Relaxed structures: CoCuAl3

Biaxial strain was applied to CoCuAl3 in the (11-20) plane. Positive strain is tensile. Indices refer to the conventional cell of the ordered crystal (P3m1). The atoms and the rest of the lattice relaxed, so that the only stress is the imposed one.

CoCuAl3 (P3m1), -2% biaxial strain in the (11-20) plane, relaxed in PBEsol (VASP):
{"group": "Cm", "cell": {"a": 6.857, "b": 4.087, "c": 4.798, "beta": 90.0}, "sites": [["Al", "2a", 0.1696, 0.5, 0.3666], ["Al", "2a", 0.3319, 0, 0.6561], ["Al", "2a", 0.4996, 0.5, 0.9585], ["Co", "2a", 0.1653, 0.5, 0.8659], ["Cu", "2a", 0.3336, 0, 0.1529]]}

CoCuAl3 (P3m1), -1% biaxial strain in the (11-20) plane, relaxed in PBEsol (VASP):
{"group": "Cm", "cell": {"a": 6.927, "b": 4.063, "c": 4.847, "beta": 90.0}, "sites": [["Al", "2a", 0.1681, 0.5, 0.3663], ["Al", "2a", 0.3326, 0, 0.6568], ["Al", "2a", 0.4998, 0.5, 0.9582], ["Co", "2a", 0.1659, 0.5, 0.8658], ["Cu", "2a", 0.3335, 0, 0.1529]]}

CoCuAl3 (P3m1), +1% biaxial strain in the (11-20) plane, relaxed in PBEsol (VASP):
{"group": "Cm", "cell": {"a": 7.067, "b": 4.016, "c": 4.945, "beta": 90.0}, "sites": [["Al", "2a", 0.166, 0.5, 0.3421], ["Al", "2a", 0.3347, 0, 0.6344], ["Al", "2a", 0.4998, 0.5, 0.0421], ["Co", "2a", 0.3326, 0, 0.1345], ["Cu", "2a", 0.1669, 0.5, 0.847]]}

CoCuAl3 (P3m1), +2% biaxial strain in the (11-20) plane, relaxed in PBEsol (VASP):
{"group": "Cm", "cell": {"a": 7.137, "b": 3.991, "c": 4.993, "beta": 90.0}, "sites": [["Al", "2a", 0.1654, 0.5, 0.3416], ["Al", "2a", 0.3361, 0, 0.6347], ["Al", "2a", 0.4997, 0.5, 0.0423], ["Co", "2a", 0.3317, 0, 0.1346], ["Cu", "2a", 0.1671, 0.5, 0.8469]]}

CoCuAl3 (P3m1), +2% biaxial strain in the (11-20) plane, other dimensions held, relaxed in PBEsol (VASP):
{"group": "Cm", "cell": {"a": 7.137, "b": 4.04, "c": 4.993, "beta": 90.0}, "sites": [["Al", "2a", 0.166, 0.5, 0.3412], ["Al", "2a", 0.335, 0, 0.6346], ["Al", "2a", 0.4998, 0.5, 0.0432], ["Co", "2a", 0.3323, 0, 0.1341], ["Cu", "2a", 0.1669, 0.5, 0.847]]}
